Relaxed structures: Sc2AuAg3

In Sc2AuAg3, one Au atom in 4 was replaced by Ga or In. All runs used one cell of 24 atoms, in which the atoms and the lattice relaxed.

Sc2AuAg3 (P4mm), relaxed in r2SCAN+SOC:
{"group": "P4mm", "cell": {"a": 3.534, "c": 8.852}, "sites": [["Ag", "1a", 0, 0, 0.1756], ["Ag", "1b", 0.5, 0.5, 0.3382], ["Ag", "1b", 0.5, 0.5, 0.6703], ["Au", "1a", 0, 0, 0.845], ["Sc", "1a", 0, 0, 0.5089], ["Sc", "1b", 0.5, 0.5, 0.9981]]}

Sc2AuAg3 (P4mm), relaxed in HSE06:
{"group": "P4mm", "cell": {"a": 3.542, "c": 8.93}, "sites": [["Ag", "1a", 0, 0, 0.3387], ["Ag", "1a", 0, 0, 0.6708], ["Ag", "1b", 0.5, 0.5, 0.1748], ["Au", "1b", 0.5, 0.5, 0.8449], ["Sc", "1a", 0, 0, 0.9984], ["Sc", "1b", 0.5, 0.5, 0.5087]]}

Sc2AuAg3 (P4mm), relaxed in HSE12:
{"group": "P4mm", "cell": {"a": 3.537, "c": 8.943}, "sites": [["Ag", "1a", 0, 0, 0.1747], ["Ag", "1b", 0.5, 0.5, 0.3387], ["Ag", "1b", 0.5, 0.5, 0.671], ["Au", "1a", 0, 0, 0.8448], ["Sc", "1a", 0, 0, 0.5085], ["Sc", "1b", 0.5, 0.5, 0.9985]]}

Ga substituting for Au in Sc2AuAg3 (P4mm), 1 in 4, relaxed in r2SCAN:
{"group": "I4mm", "cell": {"a": 7.062, "c": 17.76}, "sites": [["Ag", "2a", 0, 0, 0.1651], ["Ag", "2a", 0, 0, 0.662], ["Ag", "4b", 0, 0.5, 0.161], ["Ag", "8c", 0.2442, 0.2442, 0.4136], ["Ag", "8c", 0.2469, 0.2469, 0.0809], ["Au", "2a", 0, 0, 0.829], ["Au", "4b", 0, 0.5, 0.326], ["Ga", "2a", 0, 0, 0.3355], ["Sc", "2a", 0, 0, 0.5016], ["Sc", "2a", 0, 0, 0.994], ["Sc", "4b", 0, 0.5, 0.4953], ["Sc", "8c", 0.2466, 0.2466, 0.7495]]}

Ga substituting for Au in Sc2AuAg3 (P4mm), 1 in 4, relaxed in PBEsol:
{"group": "I4mm", "cell": {"a": 6.999, "c": 17.571}, "sites": [["Ag", "2a", 0, 0, 0.1653], ["Ag", "2a", 0, 0, 0.6622], ["Ag", "4b", 0, 0.5, 0.1613], ["Ag", "8c", 0.244, 0.244, 0.4134], ["Ag", "8c", 0.247, 0.247, 0.0808], ["Au", "2a", 0, 0, 0.8294], ["Au", "4b", 0, 0.5, 0.3265], ["Ga", "2a", 0, 0, 0.3354], ["Sc", "2a", 0, 0, 0.5016], ["Sc", "2a", 0, 0, 0.9943], ["Sc", "4b", 0, 0.5, 0.4955], ["Sc", "8c", 0.2466, 0.2466, 0.749]]}

Ga substituting for Au in Sc2AuAg3 (P4mm), 1 in 4, relaxed in r2SCAN+SOC:
{"group": "I4mm", "cell": {"a": 7.057, "c": 17.741}, "sites": [["Ag", "2a", 0, 0, 0.1652], ["Ag", "2a", 0, 0, 0.662], ["Ag", "4b", 0, 0.5, 0.1611], ["Ag", "8c", 0.2443, 0.2443, 0.4135], ["Ag", "8c", 0.2468, 0.2468, 0.0809], ["Au", "2a", 0, 0, 0.829], ["Au", "4b", 0, 0.5, 0.3259], ["Ga", "2a", 0, 0, 0.3356], ["Sc", "2a", 0, 0, 0.5017], ["Sc", "2a", 0, 0, 0.9939], ["Sc", "4b", 0, 0.5, 0.4951], ["Sc", "8c", 0.2464, 0.2464, 0.7497]]}

Ga substituting for Au in Sc2AuAg3 (P4mm), 1 in 4, relaxed in HSE06:
{"group": "I4mm", "cell": {"a": 7.076, "c": 17.878}, "sites": [["Ag", "2a", 0, 0, 0.1653], ["Ag", "2a", 0, 0, 0.6623], ["Ag", "4b", 0, 0.5, 0.1616], ["Ag", "8c", 0.2442, 0.2442, 0.4132], ["Ag", "8c", 0.2468, 0.2468, 0.0807], ["Au", "2a", 0, 0, 0.829], ["Au", "4b", 0, 0.5, 0.3261], ["Ga", "2a", 0, 0, 0.3356], ["Sc", "2a", 0, 0, 0.5019], ["Sc", "2a", 0, 0, 0.9934], ["Sc", "4b", 0, 0.5, 0.4952], ["Sc", "8c", 0.2461, 0.2461, 0.7497]]}

Ga substituting for Au in Sc2AuAg3 (P4mm), 1 in 4, relaxed in HSE12:
{"group": "I4mm", "cell": {"a": 7.068, "c": 17.889}, "sites": [["Ag", "2a", 0, 0, 0.1653], ["Ag", "2a", 0, 0, 0.6623], ["Ag", "4b", 0, 0.5, 0.1617], ["Ag", "8c", 0.2441, 0.2441, 0.4131], ["Ag", "8c", 0.2468, 0.2468, 0.0807], ["Au", "2a", 0, 0, 0.8291], ["Au", "4b", 0, 0.5, 0.3261], ["Ga", "2a", 0, 0, 0.3356], ["Sc", "2a", 0, 0, 0.502], ["Sc", "2a", 0, 0, 0.9931], ["Sc", "4b", 0, 0.5, 0.4951], ["Sc", "8c", 0.246, 0.246, 0.7497]]}

In substituting for Au in Sc2AuAg3 (P4mm), 1 in 4, relaxed in r2SCAN:
{"group": "I4mm", "cell": {"a": 7.095, "c": 17.839}, "sites": [["Ag", "2a", 0, 0, 0.1652], ["Ag", "2a", 0, 0, 0.6612], ["Ag", "4b", 0, 0.5, 0.1604], ["Ag", "8c", 0.247, 0.247, 0.081], ["Ag", "8c", 0.2488, 0.2488, 0.9148], ["Au", "2a", 0, 0, 0.8288], ["Au", "4b", 0, 0.5, 0.3252], ["In", "2a", 0, 0, 0.3361], ["Sc", "2a", 0, 0, 0.5033], ["Sc", "2a", 0, 0, 0.9964], ["Sc", "4b", 0, 0.5, 0.4949], ["Sc", "8c", 0.2429, 0.2429, 0.7481]]}

In substituting for Au in Sc2AuAg3 (P4mm), 1 in 4, relaxed in PBEsol:
{"group": "I4mm", "cell": {"a": 7.032, "c": 17.643}, "sites": [["Ag", "2a", 0, 0, 0.1652], ["Ag", "2a", 0, 0, 0.6613], ["Ag", "4b", 0, 0.5, 0.1608], ["Ag", "8c", 0.2472, 0.2472, 0.0809], ["Ag", "8c", 0.2489, 0.2489, 0.9146], ["Au", "2a", 0, 0, 0.829], ["Au", "4b", 0, 0.5, 0.3259], ["In", "2a", 0, 0, 0.3356], ["Sc", "2a", 0, 0, 0.503], ["Sc", "2a", 0, 0, 0.9966], ["Sc", "4b", 0, 0.5, 0.4953], ["Sc", "8c", 0.243, 0.243, 0.7477]]}

In substituting for Au in Sc2AuAg3 (P4mm), 1 in 4, relaxed in r2SCAN+SOC:
{"group": "I4mm", "cell": {"a": 7.09, "c": 17.819}, "sites": [["Ag", "2a", 0, 0, 0.1653], ["Ag", "2a", 0, 0, 0.6612], ["Ag", "4b", 0, 0.5, 0.1605], ["Ag", "8c", 0.2469, 0.2469, 0.081], ["Ag", "8c", 0.2486, 0.2486, 0.9146], ["Au", "2a", 0, 0, 0.8287], ["Au", "4b", 0, 0.5, 0.3252], ["In", "2a", 0, 0, 0.3361], ["Sc", "2a", 0, 0, 0.5034], ["Sc", "2a", 0, 0, 0.9963], ["Sc", "4b", 0, 0.5, 0.4947], ["Sc", "8c", 0.2426, 0.2426, 0.7483]]}

In substituting for Au in Sc2AuAg3 (P4mm), 1 in 4, relaxed in HSE06:
{"group": "I4mm", "cell": {"a": 7.11, "c": 17.951}, "sites": [["Ag", "2a", 0, 0, 0.1654], ["Ag", "2a", 0, 0, 0.6614], ["Ag", "4b", 0, 0.5, 0.1611], ["Ag", "8c", 0.2469, 0.2469, 0.0808], ["Ag", "8c", 0.249, 0.249, 0.9143], ["Au", "2a", 0, 0, 0.8287], ["Au", "4b", 0, 0.5, 0.3254], ["In", "2a", 0, 0, 0.336], ["Sc", "2a", 0, 0, 0.5034], ["Sc", "2a", 0, 0, 0.9958], ["Sc", "4b", 0, 0.5, 0.4949], ["Sc", "8c", 0.2426, 0.2426, 0.7484]]}

In substituting for Au in Sc2AuAg3 (P4mm), 1 in 4, relaxed in HSE12:
{"group": "I4mm", "cell": {"a": 7.102, "c": 17.963}, "sites": [["Ag", "2a", 0, 0, 0.1654], ["Ag", "2a", 0, 0, 0.6615], ["Ag", "4b", 0, 0.5, 0.1612], ["Ag", "8c", 0.2469, 0.2469, 0.0808], ["Ag", "8c", 0.2491, 0.2491, 0.9142], ["Au", "2a", 0, 0, 0.8288], ["Au", "4b", 0, 0.5, 0.3255], ["In", "2a", 0, 0, 0.3361], ["Sc", "2a", 0, 0, 0.5035], ["Sc", "2a", 0, 0, 0.9956], ["Sc", "4b", 0, 0.5, 0.4948], ["Sc", "8c", 0.2426, 0.2426, 0.7484]]}
